Relaxed structures: MgCu2Zn4

Films of MgCu2Zn4 with (0001) faces were cut to different thicknesses. Each has the bulk's composition, and bare surfaces. Indices refer to the conventional cell of the ordered crystal (R-3m). The in-plane lattice was held at the bulk's, and all atoms relaxed.

MgCu2Zn4 (R-3m), relaxed in PBEsol:
{"group": "R-3m", "cell": {"a": 4.231, "c": 18.539}, "sites": [["Cu", "6c", 0, 0, 0.2761], ["Mg", "3a", 0, 0, 0], ["Zn", "6c", 0, 0, 0.1431], ["Zn", "6c", 0, 0, 0.4182]]}

MgCu2Zn4 (R-3m), relaxed in r2SCAN+D3(BJ)-ATM:
{"group": "R-3m", "cell": {"a": 4.227, "c": 18.448}, "sites": [["Cu", "6c", 0, 0, 0.2778], ["Mg", "3a", 0, 0, 0], ["Zn", "6c", 0, 0, 0.1439], ["Zn", "6c", 0, 0, 0.4195]]}

The (0001) surface of MgCu2Zn4 (R-3m), 6.2 Å film, relaxed in r2SCAN:
7
Lattice="4.2459 0 0 -2.1229 3.677 0 0 0 18.3061" pbc="T T F"
Zn 2.123 1.226 6.563
Cu 0 0 7.307
Zn 0 2.451 7.284
Mg 2.123 1.226 9.153
Zn 0 0 11.022
Cu 0 2.451 10.999
Zn 2.123 1.226 11.743

The (0001) surface of MgCu2Zn4 (R-3m), 6.2 Å film, relaxed in PBEsol:
7
Lattice="4.2306 0 0 -2.1153 3.6638 0 0 0 18.3061" pbc="T T F"
Zn 2.115 1.221 6.568
Cu 0 0 7.333
Zn 0 2.443 7.315
Mg 2.115 1.221 9.153
Zn 0 0 10.991
Cu 0 2.443 10.973
Zn 2.115 1.221 11.739

The (0001) surface of MgCu2Zn4 (R-3m), 6.2 Å film, relaxed in r2SCAN+D3(BJ)-ATM:
7
Lattice="4.2273 0 0 -2.1136 3.6609 0 0 0 18.3061" pbc="T T F"
Zn 2.114 1.22 6.602
Cu 0 0 7.406
Zn 0 2.441 7.388
Mg 2.114 1.22 9.153
Zn 0 0 10.918
Cu 0 2.441 10.9
Zn 2.114 1.22 11.704

The (0001) surface of MgCu2Zn4 (R-3m), 12.4 Å film, relaxed in r2SCAN:
14
Lattice="4.2459 0 0 -2.1229 3.677 0 0 0 24.486" pbc="T T F"
Zn 2.123 1.226 6.468
Cu 0 0 7.24
Zn 0 2.451 7.437
Mg 2.123 1.226 9.014
Cu 0 2.451 10.331
Zn 0 0 10.501
Zn 2.123 1.226 11.672
Zn 0 2.451 12.814
Zn 0 0 13.985
Cu 2.123 1.226 14.155
Mg 0 2.451 15.472
Zn 2.123 1.226 17.049
Cu 0 0 17.246
Zn 0 2.451 18.018

The (0001) surface of MgCu2Zn4 (R-3m), 12.4 Å film, relaxed in PBEsol:
14
Lattice="4.2306 0 0 -2.1153 3.6638 0 0 0 24.486" pbc="T T F"
Zn 2.115 1.221 6.5
Cu 0 0 7.289
Zn 0 2.443 7.5
Mg 2.115 1.221 9.042
Cu 0 2.443 10.317
Zn 0 0 10.565
Zn 2.115 1.221 11.69
Zn 0 2.443 12.796
Zn 0 0 13.921
Cu 2.115 1.221 14.169
Mg 0 2.443 15.444
Zn 2.115 1.221 16.986
Cu 0 0 17.197
Zn 0 2.443 17.986

The (0001) surface of MgCu2Zn4 (R-3m), 12.4 Å film, relaxed in r2SCAN+D3(BJ)-ATM:
14
Lattice="4.2273 0 0 -2.1136 3.6609 0 0 0 24.486" pbc="T T F"
Zn 2.114 1.22 6.507
Cu 0 0 7.304
Zn 0 2.441 7.493
Mg 2.114 1.22 9.042
Cu 0 2.441 10.329
Zn 0 0 10.528
Zn 2.114 1.22 11.682
Zn 0 2.441 12.804
Zn 0 0 13.958
Cu 2.114 1.22 14.157
Mg 0 2.441 15.444
Zn 2.114 1.22 16.993
Cu 0 0 17.182
Zn 0 2.441 17.979

The (0001) surface of MgCu2Zn4 (R-3m), 18.5 Å film, relaxed in r2SCAN:
21
Lattice="4.2459 0 0 -2.1229 3.677 0 0 0 30.6659" pbc="T T F"
Zn 2.123 1.226 6.385
Cu 0 0 7.124
Zn 0 2.451 7.361
Mg 2.123 1.226 8.926
Cu 0 2.451 10.205
Zn 0 0 10.515
Zn 2.123 1.226 11.568
Zn 0 2.451 12.676
Zn 0 0 13.915
Cu 2.123 1.226 14.03
Mg 0 2.451 15.333
Cu 0 0 16.635
Zn 2.123 1.226 16.751
Zn 0 2.451 17.99
Zn 0 0 19.098
Zn 2.123 1.226 20.15
Cu 0 2.451 20.461
Mg 0 0 21.74
Zn 0 2.451 23.304
Cu 2.123 1.226 23.542
Zn 0 0 24.281

The (0001) surface of MgCu2Zn4 (R-3m), 18.5 Å film, relaxed in PBEsol:
21
Lattice="4.2306 0 0 -2.1153 3.6638 0 0 0 30.6659" pbc="T T F"
Zn 2.115 1.221 6.451
Cu 0 0 7.215
Zn 0 2.443 7.445
Mg 2.115 1.221 8.987
Cu 0 2.443 10.228
Zn 0 0 10.6
Zn 2.115 1.221 11.623
Zn 0 2.443 12.691
Zn 0 0 13.881
Cu 2.115 1.221 14.086
Mg 0 2.443 15.333
Cu 0 0 16.58
Zn 2.115 1.221 16.785
Zn 0 2.443 17.975
Zn 0 0 19.043
Zn 2.115 1.221 20.066
Cu 0 2.443 20.438
Mg 0 0 21.679
Zn 0 2.443 23.221
Cu 2.115 1.221 23.451
Zn 0 0 24.215

The (0001) surface of MgCu2Zn4 (R-3m), 18.5 Å film, relaxed in r2SCAN+D3(BJ)-ATM:
21
Lattice="4.2273 0 0 -2.1136 3.6609 0 0 0 30.6659" pbc="T T F"
Zn 2.114 1.22 6.457
Cu 0 0 7.224
Zn 0 2.441 7.449
Mg 2.114 1.22 8.987
Cu 0 2.441 10.231
Zn 0 0 10.574
Zn 2.114 1.22 11.617
Zn 0 2.441 12.693
Zn 0 0 13.894
Cu 2.114 1.22 14.075
Mg 0 2.441 15.333
Cu 0 0 16.591
Zn 2.114 1.22 16.772
Zn 0 2.441 17.973
Zn 0 0 19.049
Zn 2.114 1.22 20.091
Cu 0 2.441 20.435
Mg 0 0 21.679
Zn 0 2.441 23.217
Cu 2.114 1.22 23.442
Zn 0 0 24.209
